Relaxed structures: SnGeSiN4

In SnGeSiN4, every Sn atom was replaced by Zr or Pb. Each began in the structure of SnGeSiN4, and the atoms and the lattice relaxed within its symmetry.

SnGeSiN4 (Imma), relaxed in PBEsol:
{"group": "Imma", "cell": {"a": 5.902, "b": 5.928, "c": 8.342}, "sites": [["Ge", "4c", 0.25, 0.25, 0.25], ["N", "8h", 0, 0.0084, 0.2558], ["N", "8i", 0.243, 0.25, 0.4924], ["Si", "4e", 0, 0.25, 0.6194], ["Sn", "4a", 0, 0, 0]]}

PbGeSiN4 (Imma), relaxed in PBEsol:
{"group": "Imma", "cell": {"a": 6.035, "b": 6.053, "c": 8.481}, "sites": [["Ge", "4a", 0, 0, 0], ["N", "8h", 0, 0.0167, 0.2381], ["N", "8i", 0.2412, 0.25, 0.0118], ["Pb", "4d", 0.25, 0.25, 0.75], ["Si", "4e", 0, 0.25, 0.3659]]}

PbGeSiN4 (Imma), held on the lattice of SnGeSiN4, relaxed in r2SCAN:
{"group": "Imma", "cell": {"a": 5.894, "b": 5.922, "c": 8.33}, "sites": [["Ge", "4c", 0.25, 0.25, 0.25], ["N", "8h", 0, 0.008, 0.2623], ["N", "8i", 0.2327, 0.25, 0.4881], ["Pb", "4a", 0, 0, 0], ["Si", "4e", 0, 0.25, 0.6172]]}

PbGeSiN4 (Imma), held on the lattice of SnGeSiN4, relaxed in PBEsol:
{"group": "Imma", "cell": {"a": 5.902, "b": 5.928, "c": 8.342}, "sites": [["Ge", "4c", 0.25, 0.25, 0.25], ["N", "8h", 0, 0.0082, 0.2625], ["N", "8i", 0.2326, 0.25, 0.4879], ["Pb", "4a", 0, 0, 0], ["Si", "4e", 0, 0.25, 0.6178]]}
